Pb3Sn2Se4S (Cm)

Pb3Sn2Se4S was modelled from Pb3Sn2S5 (C2/m; itself made from PbS by substitution) by replacing 80% of the S by Se in an ordered pattern.

We optimised the atoms and lattice with plane-wave r2SCAN in VASP, keeping the symmetry. We then ran the hybrid HSE06 (VASP) on the result. For comparison we relaxed it with PBEsol (VASP) and the machine-learned potential PET-OMat-S.

Computing times, on virtual CPUs of a shared Intel Xeon server
Method | k-points | One run
r2SCAN (VASP) | 6×6×6 | 4.7 min on 4 CPUs
PBEsol (VASP) | 6×6×6 | 4.6 min on 2 CPUs
LAK (VASP) | 6×6×6 | 15 min on 2 CPUs
HSE06 (VASP) | 3×3×3 | 84 s on 12 CPUs
PET-OMat-S | n/a | under 1 s on 1 CPU
One run is the wall time to compute the 10-atom cell from scratch, at fixed geometry with those k-points, plus any analysis of its bands, orbitals and charges, which differs between methods.

Spin-orbit coupling is left out of the properties listed below, though the crystal holds Pb. The formation energy's elemental references include the S8 molecule.

The crystal is monoclinic (Cm). Its primitive cell in POSCAR format:
Pb3Sn2Se4S
1.0
0 -4.2897 0
-7.1117 2.1448 0.0427
-1.8913 2.1448 -9.2837
Se S Sn Pb
4 1 2 3
Direct
0.3954 0.2055 0.5854
0.7954 0.3933 0.1975
0.9923 0.0008 0.9839
0.2041 0.6161 0.7922
0.6026 0.8157 0.3895
0.8023 0.8949 0.7097
0.1982 0.0798 0.3166
0.4047 0.6924 0.117
0.6016 0.2967 0.9065
0.0033 0.5047 0.5018

At 0 K, PET-OMat-S finds a vibration that is very soft or unstable.

Property | Method and value
Band gap (eV) | r2SCAN gives 0.34, HSE06 gives 0.53
Formation energy (eV/atom) | r2SCAN gives −0.565, PBEsol gives −0.499, PET-OMat-S gives −0.507
Volume per atom (Å³) | r2SCAN gives 28.36, PBEsol gives 27.00, PET-OMat-S gives 28.67
Harmonic-mean electron mass (m_e) | r2SCAN gives 0.138

In r2SCAN the gap is direct; the valence edge is mainly Se p and Sn s; the conduction edge is mainly Pb p, Sn p and Se s.